Computed properties of ScZr2Ni2 (P4/mbm)

The starting structure is a calculated one from the Alexandria database (agm003015600).

How was it computed?
Our DFT code relaxed the cell in r2SCAN, with our DFT code's soft PAW datasets, plane waves to 500 eV, Gaussian smearing of 0.1 eV. That geometry also served for the hybrid HSE06 (our DFT code). A copy was also relaxed with PBEsol (our DFT code) and the machine-learned potential MACE-MPA-0.

Computing times, on virtual CPUs of a shared AMD EPYC server
Method | k-points | One run
r2SCAN (our DFT code) | 5×5×10 | 54 s on 1 CPU
r2SCAN (VASP) | 5×5×10 | not given
PBEsol (our DFT code) | 5×5×10 | 28 s on 1 CPU
r2SCAN (our DFT code, second run) | 5×5×10 | 36 s on 1 CPU
HSE06 (our DFT code) | 5×5×10 | 48 s on 8 CPUs
MACE-MPA-0 | n/a | under 1 s on 1 CPU
One run is the wall time to compute the 10-atom cell from scratch, at fixed geometry with those k-points, plus any analysis of its bands, orbitals and charges, which differs between methods.

The properties listed below are for a state with no moment on Ni. HSE06 tends to make a metal's bands too wide and its moments too large, so a GGA is often nearer to measurement. The density of states is a broadened average over interpolated bands, and can be 20% or more from the value at the Fermi level itself.

Where are the atoms?
data_ScZr2Ni2
_symmetry_space_group_name_H-M 'P4/mbm'
_symmetry_Int_Tables_number 127
_cell_length_a 7.329
_cell_length_b 7.329
_cell_length_c 3.289
_cell_angle_alpha 90
_cell_angle_beta 90
_cell_angle_gamma 90
loop_
_atom_site_label
_atom_site_fract_x
_atom_site_fract_y
_atom_site_fract_z
Sc1 0 0 0
Ni1 0.1241 0.3759 0
Zr1 0.3336 0.1664 0.5

What does the calculation predict?
Property | Method and value
Formation energy (eV/atom) | r2SCAN gives −0.355, PBEsol gives −0.376, MACE-MPA-0 gives −0.350
Volume per atom (Å³) | r2SCAN gives 17.67, PBEsol gives 17.18, MACE-MPA-0 gives 18.02
Bulk modulus (GPa) | PBEsol gives 125
Density of states at E_F (states/eV per atom) | r2SCAN gives 0.93, HSE06 gives 0.74, PBEsol gives 0.98
Shear modulus (GPa) | PBEsol gives 35
Debye temperature from elasticity (K) | PBEsol gives 300
Highest phonon at Γ (cm⁻¹) | PBEsol gives 222, MACE-MPA-0 gives 184

It has no band gap in r2SCAN. It has none in HSE06 either.

What is known of its stability?
At 0 K, PBEsol finds no imaginary vibration at the zone centre, though MACE-MPA-0 finds almost no stiffness against one strain.